Relaxed structures from a DFT study of Mn on Hf's site in HfO2 (P21/c)

They can include metastable forms and reference structures, such as a clean host or a free molecule. Learned potentials proposed many of the starting structures, and made any amorphous part.

A periodic cell (Hf23MnO48, charge -3, net moment 4 μB), relaxed in DD-RSH-CAM:
72
Lattice="5.9776 -5.1817 -5.2301 5.9776 5.1817 -5.2301 3.3847 0 10.4407" pbc="T T T"
O 8.45 0.857 -7.033
Hf 10.223 -0.192 -6.796
Hf 7.31 -2.827 -6.292
Hf 7.283 2.394 -6.307
O 9.028 -1.701 -6.053
O 10.865 1.236 -5.33
O 6.173 3.886 -5.175
O 11.331 -1.259 -5.111
O 6.219 -1.241 -5.105
O 8.047 -3.395 -4.459
O 8.041 1.725 -4.428
Hf 9.726 -2.383 -4.169
Hf 9.771 2.818 -4.137
Hf 6.871 0.214 -3.706
Hf 11.985 0.211 -3.699
O 8.602 -0.844 -3.418
O 5.221 -3.802 -2.669
O 5.308 1.3 -2.749
O 10.411 1.341 -2.734
O 5.812 -1.333 -2.505
O 10.894 -1.322 -2.5
O 5.701 3.765 -2.465
O 2.516 0.86 -1.828
O 7.608 0.867 -1.811
O 12.708 0.855 -1.816
O 7.636 -4.309 -1.716
Hf 4.224 -0.234 -1.545
Hf 9.336 -0.212 -1.523
Hf 14.454 -0.2 -1.528
Hf 6.453 -2.847 -1.109
Hf 6.431 2.38 -1.089
O 3.051 -1.736 -0.813
O 8.164 -1.722 -0.808
O 8.16 3.434 -0.806
O 4.874 1.248 -0.138
O 9.969 1.258 -0.118
O 5.348 -1.253 0.099
O 10.463 -1.252 0.111
O 7.158 -3.423 0.835
O 7.167 1.732 0.811
O 12.277 1.74 0.798
Hf 8.902 -2.379 1.081
Hf 8.9 2.812 1.077
Mn 0.963 0.166 1.532
Hf 6.004 0.211 1.53
Hf 11.099 0.229 1.525
O 2.71 -0.903 1.835
O 12.822 -0.851 1.771
O 7.745 -0.841 1.788
O 7.733 4.332 1.796
O 9.582 -3.866 2.456
O 9.525 1.347 2.507
O 4.449 1.35 2.479
O 4.996 -1.339 2.721
O 10.032 -1.345 2.722
O 10.043 3.854 2.705
O 6.742 0.866 3.415
Hf 3.332 -0.22 3.67
Hf 8.464 -0.226 3.689
Hf 5.578 -2.8 4.142
Hf 5.572 2.379 4.127
O 7.283 -1.707 4.414
O 7.27 3.47 4.402
O 9.044 -3.845 5
O 9.12 1.246 5.104
O 4.027 1.264 5.099
O 4.486 -1.251 5.327
O 6.327 1.731 6.015
Hf 8.068 -2.434 6.296
Hf 8.053 2.841 6.293
Hf 5.159 0.21 6.72
O 6.88 -0.882 7.019

A periodic cell (Hf23MnO48, charge +3, net moment 2 μB), relaxed in HSE06:
72
Lattice="5.9776 -5.1817 -5.2301 5.9776 5.1817 -5.2301 3.3847 0 10.4407" pbc="T T T"
O 8.566 0.855 -7.076
Hf 10.243 -0.281 -6.782
Hf 7.415 2.272 -6.397
Hf 7.318 -2.808 -6.312
O 9.003 -1.759 -5.994
O 10.827 1.265 -5.389
O 11.319 -1.285 -5.183
O 6.179 -1.26 -5.108
O 6.07 5.118 -4.994
O 8.031 1.778 -4.422
O 7.883 -3.515 -4.273
Hf 9.813 2.719 -4.185
Hf 9.729 -2.425 -4.118
Hf 11.952 0.193 -3.79
Hf 6.875 0.21 -3.693
O 8.583 -0.877 -3.443
Mn 6.943 -4.856 -3.319
O 5.449 -3.862 -2.776
O 10.402 1.289 -2.783
O 5.297 1.365 -2.708
O 10.91 -1.387 -2.551
O 5.928 3.917 -2.605
O 5.759 -1.306 -2.49
O 12.67 0.845 -1.899
O 7.616 0.844 -1.832
O 2.503 0.893 -1.798
O 7.632 -4.347 -1.736
Hf 14.344 -0.221 -1.723
Hf 9.344 -0.228 -1.563
Hf 4.214 -0.192 -1.499
Hf 6.451 -2.739 -1.08
Hf 6.472 2.363 -1.103
O 8.21 3.419 -0.893
O 3.017 -1.679 -0.75
O 8.181 -1.735 -0.816
O 10 1.238 -0.155
O 4.861 1.247 -0.085
O 5.363 -1.273 0.115
O 10.5 -1.283 0.082
O 7.174 -3.471 0.777
O 7.203 1.69 0.757
O 12.31 1.676 0.773
Hf 8.899 -2.385 1.078
Hf 8.925 2.732 1.056
Hf 6.02 0.207 1.516
Hf 11.138 0.164 1.476
O 7.708 4.272 1.699
O 7.719 -0.9 1.825
O 2.448 -0.815 1.782
O 12.829 -0.955 1.855
O 9.544 -3.871 2.476
O 4.409 1.279 2.51
O 9.603 1.271 2.454
O 4.833 -1.359 2.695
O 10.045 -1.366 2.723
O 10.008 3.796 2.79
O 6.758 0.873 3.396
Hf 8.471 -0.225 3.681
Hf 3.438 -0.215 3.79
Hf 5.578 -2.829 4.118
Hf 5.591 2.371 4.12
O 7.293 -1.744 4.427
O 7.411 3.425 4.438
O 8.977 -3.961 4.996
O 4.047 1.249 5.123
O 9.177 1.353 5.084
O 4.501 -1.277 5.364
O 6.328 1.684 6.029
Hf 7.994 -2.34 6.333
Hf 7.956 2.74 6.317
Hf 5.128 0.192 6.783
O 6.822 -0.902 7.077

A periodic cell (Hf23MnO48, charge +3), relaxed in DD-RSH-CAM:
72
Lattice="5.9776 -5.1817 -5.2301 5.9776 5.1817 -5.2301 3.3847 0 10.4407" pbc="T T T"
O 8.529 0.884 -7.084
Hf 10.196 -0.223 -6.759
Hf 7.371 2.344 -6.346
O 8.996 -1.727 -5.961
O 10.855 1.282 -5.417
O 11.316 -1.256 -5.129
O 6.221 -1.238 -5.116
O 6.201 4.251 -4.985
O 8.058 1.702 -4.464
O 7.844 -3.694 -4.399
Hf 9.75 2.806 -4.163
Hf 9.844 -2.348 -4.135
Hf 4.826 2.93 -4.132
Hf 6.876 0.217 -3.701
Hf 12.007 0.238 -3.748
O 8.533 -0.985 -3.401
O 5.427 -3.933 -2.89
O 10.425 1.32 -2.783
O 5.345 1.403 -2.717
O 5.718 -1.325 -2.498
O 10.906 -1.336 -2.547
O 5.913 3.917 -2.48
O 7.611 -4.34 -1.868
O 12.721 0.877 -1.867
O 2.463 0.914 -1.777
O 7.641 0.864 -1.843
Hf 9.335 -0.22 -1.555
Hf 14.39 -0.244 -1.571
Hf 4.198 -0.164 -1.518
Hf 6.433 -2.774 -1.126
Hf 6.486 2.344 -1.067
O 3.044 -1.696 -0.809
O 8.157 -1.722 -0.812
O 8.164 3.458 -0.783
O 10.005 1.228 -0.142
O 4.849 1.269 -0.099
O 5.348 -1.255 0.113
O 10.493 -1.295 0.085
O 7.208 -3.495 0.716
O 7.177 1.678 0.792
O 12.296 1.715 0.791
Hf 8.876 -2.369 1.049
Hf 8.885 2.757 1.078
Hf 5.997 0.18 1.532
Hf 11.135 0.198 1.483
O 2.533 -0.871 1.849
O 7.706 -0.89 1.837
O 7.712 4.269 1.814
O 12.82 -0.99 1.861
Mn 0.952 0.043 1.854
O 9.541 -3.832 2.463
O 4.434 1.34 2.493
O 9.589 1.306 2.478
O 4.868 -1.334 2.726
O 10.031 -1.312 2.686
O 10.016 3.837 2.746
O 6.733 0.871 3.465
Hf 3.386 -0.231 3.729
Hf 8.458 -0.187 3.693
Hf 10.678 -2.712 4.017
Hf 5.578 -2.818 4.127
Hf 5.562 2.41 4.077
O 7.308 -1.733 4.429
O 7.319 3.451 4.458
O 8.917 -3.714 4.89
O 4.092 1.241 5.118
O 9.136 1.339 5.099
O 4.473 -1.29 5.359
O 6.397 1.714 6.072
Hf 7.988 -2.329 6.329
Hf 5.044 0.123 6.799
O 6.834 -0.783 7.01
